Relaxed structures: GaAlB2N4

Biaxial strain was applied to GaAlB2N4 in the (0001) plane. Positive strain is tensile. Indices refer to the conventional cell of the ordered crystal (R3m). The atoms and the rest of the lattice relaxed, so that the only stress is the imposed one.

GaAlB2N4 (R3m), relaxed in r2SCAN (VASP):
{"group": "R3m", "cell": {"a": 2.867, "c": 28.301}, "sites": [["Al", "3a", 0, 0, 0.5063], ["B", "3a", 0, 0, 0.2522], ["B", "3a", 0, 0, 0.9918], ["Ga", "3a", 0, 0, 0.7449], ["N", "3a", 0, 0, 0.1987], ["N", "3a", 0, 0, 0.4415], ["N", "3a", 0, 0, 0.6766], ["N", "3a", 0, 0, 0.938]]}

GaAlB2N4 (R3m), relaxed in PBEsol (VASP):
{"group": "R3m", "cell": {"a": 2.859, "c": 28.33}, "sites": [["Al", "3a", 0, 0, 0.5062], ["B", "3a", 0, 0, 0.2525], ["B", "3a", 0, 0, 0.9919], ["Ga", "3a", 0, 0, 0.7446], ["N", "3a", 0, 0, 0.1991], ["N", "3a", 0, 0, 0.4412], ["N", "3a", 0, 0, 0.6764], ["N", "3a", 0, 0, 0.938]]}

GaAlB2N4 (R3m), relaxed in LAK (VASP):
{"group": "R3m", "cell": {"a": 2.885, "c": 28.426}, "sites": [["Al", "3a", 0, 0, 0.4935], ["B", "3a", 0, 0, 0.0084], ["B", "3a", 0, 0, 0.7481], ["Ga", "3a", 0, 0, 0.2548], ["N", "3a", 0, 0, 0.0622], ["N", "3a", 0, 0, 0.3234], ["N", "3a", 0, 0, 0.5581], ["N", "3a", 0, 0, 0.8015]]}

GaAlB2N4 (R3m), -1% biaxial strain in the (0001) plane, relaxed in r2SCAN (VASP):
{"group": "R3m", "cell": {"a": 2.839, "c": 28.387}, "sites": [["Al", "3a", 0, 0, 0.5062], ["B", "3a", 0, 0, 0.2523], ["B", "3a", 0, 0, 0.9917], ["Ga", "3a", 0, 0, 0.7446], ["N", "3a", 0, 0, 0.199], ["N", "3a", 0, 0, 0.4417], ["N", "3a", 0, 0, 0.6765], ["N", "3a", 0, 0, 0.938]]}

GaAlB2N4 (R3m), -1% biaxial strain in the (0001) plane, relaxed in PBEsol (VASP):
{"group": "R3m", "cell": {"a": 2.831, "c": 28.42}, "sites": [["Al", "3a", 0, 0, 0.5061], ["B", "3a", 0, 0, 0.2526], ["B", "3a", 0, 0, 0.9919], ["Ga", "3a", 0, 0, 0.7443], ["N", "3a", 0, 0, 0.1994], ["N", "3a", 0, 0, 0.4414], ["N", "3a", 0, 0, 0.6763], ["N", "3a", 0, 0, 0.9381]]}

GaAlB2N4 (R3m), -1% biaxial strain in the (0001) plane, relaxed in LAK (VASP):
{"group": "R3m", "cell": {"a": 2.856, "c": 28.504}, "sites": [["Al", "3a", 0, 0, 0.5064], ["B", "3a", 0, 0, 0.252], ["B", "3a", 0, 0, 0.9916], ["Ga", "3a", 0, 0, 0.745], ["N", "3a", 0, 0, 0.1987], ["N", "3a", 0, 0, 0.442], ["N", "3a", 0, 0, 0.6765], ["N", "3a", 0, 0, 0.9378]]}

GaAlB2N4 (R3m), -0.5% biaxial strain in the (0001) plane, relaxed in r2SCAN (VASP):
{"group": "R3m", "cell": {"a": 2.853, "c": 28.343}, "sites": [["Al", "3a", 0, 0, 0.5063], ["B", "3a", 0, 0, 0.2522], ["B", "3a", 0, 0, 0.9918], ["Ga", "3a", 0, 0, 0.7448], ["N", "3a", 0, 0, 0.1988], ["N", "3a", 0, 0, 0.4416], ["N", "3a", 0, 0, 0.6765], ["N", "3a", 0, 0, 0.938]]}

GaAlB2N4 (R3m), -0.5% biaxial strain in the (0001) plane, relaxed in PBEsol (VASP):
{"group": "R3m", "cell": {"a": 2.845, "c": 28.375}, "sites": [["Al", "3a", 0, 0, 0.5061], ["B", "3a", 0, 0, 0.2526], ["B", "3a", 0, 0, 0.9919], ["Ga", "3a", 0, 0, 0.7444], ["N", "3a", 0, 0, 0.1992], ["N", "3a", 0, 0, 0.4413], ["N", "3a", 0, 0, 0.6764], ["N", "3a", 0, 0, 0.9381]]}

GaAlB2N4 (R3m), -0.5% biaxial strain in the (0001) plane, relaxed in LAK (VASP):
{"group": "R3m", "cell": {"a": 2.87, "c": 28.464}, "sites": [["Al", "3a", 0, 0, 0.5064], ["B", "3a", 0, 0, 0.2519], ["B", "3a", 0, 0, 0.9916], ["Ga", "3a", 0, 0, 0.7451], ["N", "3a", 0, 0, 0.1986], ["N", "3a", 0, 0, 0.4419], ["N", "3a", 0, 0, 0.6766], ["N", "3a", 0, 0, 0.9378]]}

GaAlB2N4 (R3m), +0.5% biaxial strain in the (0001) plane, relaxed in r2SCAN (VASP):
{"group": "R3m", "cell": {"a": 2.882, "c": 28.258}, "sites": [["Al", "3a", 0, 0, 0.5064], ["B", "3a", 0, 0, 0.2521], ["B", "3a", 0, 0, 0.9918], ["Ga", "3a", 0, 0, 0.745], ["N", "3a", 0, 0, 0.1986], ["N", "3a", 0, 0, 0.4414], ["N", "3a", 0, 0, 0.6766], ["N", "3a", 0, 0, 0.938]]}

GaAlB2N4 (R3m), +0.5% biaxial strain in the (0001) plane, relaxed in PBEsol (VASP):
{"group": "R3m", "cell": {"a": 2.874, "c": 28.285}, "sites": [["Al", "3a", 0, 0, 0.5062], ["B", "3a", 0, 0, 0.2525], ["B", "3a", 0, 0, 0.9919], ["Ga", "3a", 0, 0, 0.7447], ["N", "3a", 0, 0, 0.199], ["N", "3a", 0, 0, 0.4411], ["N", "3a", 0, 0, 0.6764], ["N", "3a", 0, 0, 0.938]]}

GaAlB2N4 (R3m), +0.5% biaxial strain in the (0001) plane, relaxed in LAK (VASP):
{"group": "R3m", "cell": {"a": 2.899, "c": 28.386}, "sites": [["Al", "3a", 0, 0, 0.4935], ["B", "3a", 0, 0, 0.0083], ["B", "3a", 0, 0, 0.7482], ["Ga", "3a", 0, 0, 0.2546], ["N", "3a", 0, 0, 0.0622], ["N", "3a", 0, 0, 0.3234], ["N", "3a", 0, 0, 0.5582], ["N", "3a", 0, 0, 0.8016]]}

GaAlB2N4 (R3m), +1% biaxial strain in the (0001) plane, relaxed in r2SCAN (VASP):
{"group": "R3m", "cell": {"a": 2.896, "c": 28.217}, "sites": [["Al", "3a", 0, 0, 0.4936], ["B", "3a", 0, 0, 0.0082], ["B", "3a", 0, 0, 0.7479], ["Ga", "3a", 0, 0, 0.2548], ["N", "3a", 0, 0, 0.062], ["N", "3a", 0, 0, 0.3233], ["N", "3a", 0, 0, 0.5587], ["N", "3a", 0, 0, 0.8015]]}

GaAlB2N4 (R3m), +1% biaxial strain in the (0001) plane, relaxed in PBEsol (VASP):
{"group": "R3m", "cell": {"a": 2.888, "c": 28.24}, "sites": [["Al", "3a", 0, 0, 0.4937], ["B", "3a", 0, 0, 0.008], ["B", "3a", 0, 0, 0.7476], ["Ga", "3a", 0, 0, 0.2551], ["N", "3a", 0, 0, 0.062], ["N", "3a", 0, 0, 0.3235], ["N", "3a", 0, 0, 0.559], ["N", "3a", 0, 0, 0.8011]]}

GaAlB2N4 (R3m), +1% biaxial strain in the (0001) plane, relaxed in LAK (VASP):
{"group": "R3m", "cell": {"a": 2.914, "c": 28.344}, "sites": [["Al", "3a", 0, 0, 0.5066], ["B", "3a", 0, 0, 0.2518], ["B", "3a", 0, 0, 0.9917], ["Ga", "3a", 0, 0, 0.7455], ["N", "3a", 0, 0, 0.1983], ["N", "3a", 0, 0, 0.4417], ["N", "3a", 0, 0, 0.6767], ["N", "3a", 0, 0, 0.9378]]}

GaAlB2N4 (R3m), +1% biaxial strain in the (0001) plane, other dimensions held, relaxed in r2SCAN (VASP):
{"group": "R3m", "cell": {"a": 2.896, "c": 28.301}, "sites": [["Al", "3a", 0, 0, 0.4936], ["B", "3a", 0, 0, 0.0082], ["B", "3a", 0, 0, 0.7479], ["Ga", "3a", 0, 0, 0.2548], ["N", "3a", 0, 0, 0.062], ["N", "3a", 0, 0, 0.3233], ["N", "3a", 0, 0, 0.5586], ["N", "3a", 0, 0, 0.8014]]}

GaAlB2N4 (R3m), +1% biaxial strain in the (0001) plane, other dimensions held, relaxed in PBEsol (VASP):
{"group": "R3m", "cell": {"a": 2.888, "c": 28.33}, "sites": [["Al", "3a", 0, 0, 0.4937], ["B", "3a", 0, 0, 0.0081], ["B", "3a", 0, 0, 0.7476], ["Ga", "3a", 0, 0, 0.2551], ["N", "3a", 0, 0, 0.062], ["N", "3a", 0, 0, 0.3235], ["N", "3a", 0, 0, 0.5589], ["N", "3a", 0, 0, 0.8011]]}

GaAlB2N4 (R3m), +1% biaxial strain in the (0001) plane, other dimensions held, relaxed in LAK (VASP):
{"group": "R3m", "cell": {"a": 2.914, "c": 28.426}, "sites": [["Al", "3a", 0, 0, 0.5066], ["B", "3a", 0, 0, 0.2518], ["B", "3a", 0, 0, 0.9916], ["Ga", "3a", 0, 0, 0.7454], ["N", "3a", 0, 0, 0.1983], ["N", "3a", 0, 0, 0.4417], ["N", "3a", 0, 0, 0.6767], ["N", "3a", 0, 0, 0.9378]]}
